Relaxed structures: Ti3Cu2Al

Films of Ti3Cu2Al with (010) faces were cut to different thicknesses. Each has the bulk's composition, and bare surfaces. Indices refer to the conventional cell of the ordered crystal (Pmmn). The in-plane lattice was held at the bulk's, and all atoms relaxed.

The (010) surface of Ti3Cu2Al (Pmmn), 4.2 Å film, relaxed in LDA (VASP):
6
Lattice="7.1917 0 0 0 2.8127 0 0 0 15.997" pbc="T T F"
Cu 0.947 1.406 6.61
Ti 4.435 1.406 6.74
Ti 2.545 0 7.998
Al 6.554 0 7.998
Ti 4.435 1.406 9.257
Cu 0.947 1.406 9.387

The (010) surface of Ti3Cu2Al (Pmmn), 8.3 Å film, relaxed in LDA (VASP):
12
Lattice="7.1917 0 0 0 2.8127 0 0 0 20.1697" pbc="T T F"
Cu 1.577 1.406 6.682
Ti 4.334 1.406 6.804
Al 6.777 0 7.301
Ti 2.735 0 8.448
Cu 0.601 1.406 9.248
Ti 5.107 1.406 9.206
Cu 6.591 0 10.922
Ti 2.085 0 10.964
Ti 4.457 1.406 11.721
Al 0.415 1.406 12.868
Ti 2.858 0 13.365
Cu 5.615 0 13.488

The (010) surface of Ti3Cu2Al (Pmmn), 12.5 Å film, relaxed in LDA (VASP):
18
Lattice="7.1917 0 0 0 2.8127 0 0 0 24.3425" pbc="T T F"
Cu 1.173 1.406 6.572
Ti 4.259 1.406 6.717
Al 6.596 0 7.716
Ti 2.516 0 8.152
Ti 4.607 1.406 9.322
Cu 0.705 1.406 9.477
Cu 6.342 0 10.694
Ti 2.679 0 10.824
Al 0.596 1.406 12.171
Ti 4.662 1.406 12.171
Ti 2.679 0 13.519
Cu 6.342 0 13.648
Cu 0.705 1.406 14.865
Ti 4.607 1.406 15.021
Ti 2.516 0 16.19
Al 6.596 0 16.626
Ti 4.259 1.406 17.625
Cu 1.173 1.406 17.771

The (010) surface of Ti3Cu2Al (Pmmn), 16.7 Å film, relaxed in LDA (VASP):
24
Lattice="7.1917 0 0 0 2.8127 0 0 0 28.5152" pbc="T T F"
Cu 1.184 1.406 6.562
Ti 4.261 1.406 6.71
Al 6.605 0 7.702
Ti 2.524 0 8.147
Ti 4.623 1.406 9.317
Cu 0.702 1.406 9.471
Cu 6.344 0 10.703
Ti 2.686 0 10.816
Al 0.597 1.406 12.165
Ti 4.664 1.406 12.18
Ti 2.665 0 13.511
Cu 6.364 0 13.673
Cu 0.828 1.406 14.842
Ti 4.527 1.406 15.004
Ti 2.527 0 16.336
Al 6.595 0 16.35
Ti 4.506 1.406 17.699
Cu 0.848 1.406 17.812
Cu 6.49 0 19.044
Ti 2.569 0 19.198
Ti 4.667 1.406 20.368
Al 0.587 1.406 20.813
Ti 2.931 0 21.805
Cu 6.008 0 21.954
